Relaxed structures: Hf2TaSn2Se10

Sheets with different numbers of layers were taken from layered Hf2TaSn2Se10, stacked as in the bulk. Each sheet stands free in vacuum, and its atoms and in-plane lattice relaxed.

Hf2TaSn2Se10 (C2/m), relaxed in rVV10:
{"group": "C2/m", "cell": {"a": 14.023, "b": 3.79, "c": 14.876, "beta": 95.26}, "sites": [["Hf", "4i", 0.2095, 0, 0.5996], ["Se", "4i", 0.0345, 0, 0.6715], ["Se", "4i", 0.0701, 0.5, 0.1118], ["Se", "4i", 0.1299, 0.5, 0.4844], ["Se", "4i", 0.1633, 0, 0.9281], ["Se", "4i", 0.2222, 0, 0.2833], ["Sn", "4i", 0.1013, 0.5, 0.7944], ["Ta", "2a", 0, 0, 0]]}

A sheet of Hf2TaSn2Se10 (C2/m), 1 layer, relaxed in r2SCAN+D3(BJ):
15
Lattice="16.7444 -0.0075 0 -0.4127 3.702 0 0 0 16.3257" pbc="T T F"
Se 4.511 0.503 6.555
Se 10.995 1.226 6.576
Se 0.807 1.964 6.628
Se 7.494 2.709 6.609
Se 14.237 3.461 6.683
Sn 3.16 2.226 8.091
Hf 9.668 2.952 8.096
Ta 0 0 8.163
Hf 6.663 0.743 8.229
Sn 13.172 1.468 8.235
Se 2.095 0.234 9.642
Se 8.838 0.985 9.717
Se 15.525 1.731 9.697
Se 5.337 2.469 9.749
Se 11.821 3.192 9.771

A sheet of Hf2TaSn2Se10 (C2/m), 1 layer, relaxed in rVV10:
15
Lattice="17.0449 -0.0042 0 -0.4193 3.7617 0 0 0 16.3257" pbc="T T F"
Se 4.646 0.518 6.537
Se 11.162 1.244 6.52
Se 0.803 1.994 6.603
Se 7.602 2.752 6.595
Se 14.52 3.523 6.646
Hf 9.825 2.999 8.05
Sn 3.235 2.265 8.091
Ta 0 0 8.163
Sn 13.39 1.493 8.234
Hf 6.801 0.758 8.276
Se 2.105 0.235 9.679
Se 9.024 1.006 9.73
Se 15.823 1.764 9.722
Se 5.464 2.513 9.806
Se 11.98 3.24 9.789

A sheet of Hf2TaSn2Se10 (C2/m), 2 layers, relaxed in r2SCAN+D3(BJ):
30
Lattice="16.7435 -0.0089 0 -0.4129 3.7046 0 0 0 22.4242" pbc="T T F"
Se 4.504 0.502 6.436
Se 11.014 1.228 6.46
Se 7.515 2.713 6.468
Se 0.707 1.954 6.745
Se 14.302 3.47 6.716
Sn 3.154 2.227 7.971
Hf 9.664 2.953 7.985
Hf 6.663 0.743 8.079
Sn 13.147 1.465 8.118
Ta 0.023 0.003 8.399
Se 8.839 0.985 9.59
Se 5.374 2.474 9.609
Se 2.15 0.24 9.664
Se 11.804 3.191 9.669
Se 15.444 1.722 9.793
Se 4.451 0.496 12.631
Se 11.056 1.232 12.834
Se 1.002 1.987 12.761
Se 7.679 2.731 12.755
Se 14.109 3.448 12.815
Ta 3.129 2.224 14.026
Sn 6.748 0.752 14.306
Hf 13.232 1.475 14.345
Hf 9.818 2.97 14.439
Sn 16.742 -0.009 14.454
Se 2.444 0.272 15.68
Se 5.18 2.453 15.708
Se 8.881 0.99 15.964
Se 15.391 1.716 15.988
Se 11.967 3.209 15.957

A sheet of Hf2TaSn2Se10 (C2/m), 2 layers, relaxed in rVV10:
30
Lattice="17.0609 -0.0049 0 -0.4198 3.7664 0 0 0 22.4242" pbc="T T F"
Se 4.666 0.52 6.367
Se 11.188 1.247 6.426
Se 7.663 2.761 6.446
Se 14.61 3.535 6.727
Se 0.646 1.979 6.77
Sn 3.22 2.266 7.899
Hf 9.828 3.002 7.979
Hf 6.8 0.758 8.092
Sn 13.365 1.49 8.103
Ta 0.029 0.003 8.511
Se 9.017 1.005 9.621
Se 5.505 2.52 9.63
Se 2.175 0.242 9.73
Se 11.992 3.243 9.705
Se 15.738 1.754 9.883
Se 4.535 0.505 12.541
Se 1.037 2.022 12.694
Se 7.862 2.783 12.719
Se 11.256 1.255 12.803
Se 14.348 3.506 12.794
Ta 3.183 2.261 13.913
Sn 6.908 0.77 14.321
Hf 13.473 1.502 14.332
Hf 10.025 3.024 14.445
Sn 16.633 3.761 14.525
Se 2.566 0.286 15.654
Se 5.243 2.491 15.697
Se 9.084 1.013 15.998
Se 12.19 3.265 15.979
Se 15.607 1.74 16.057
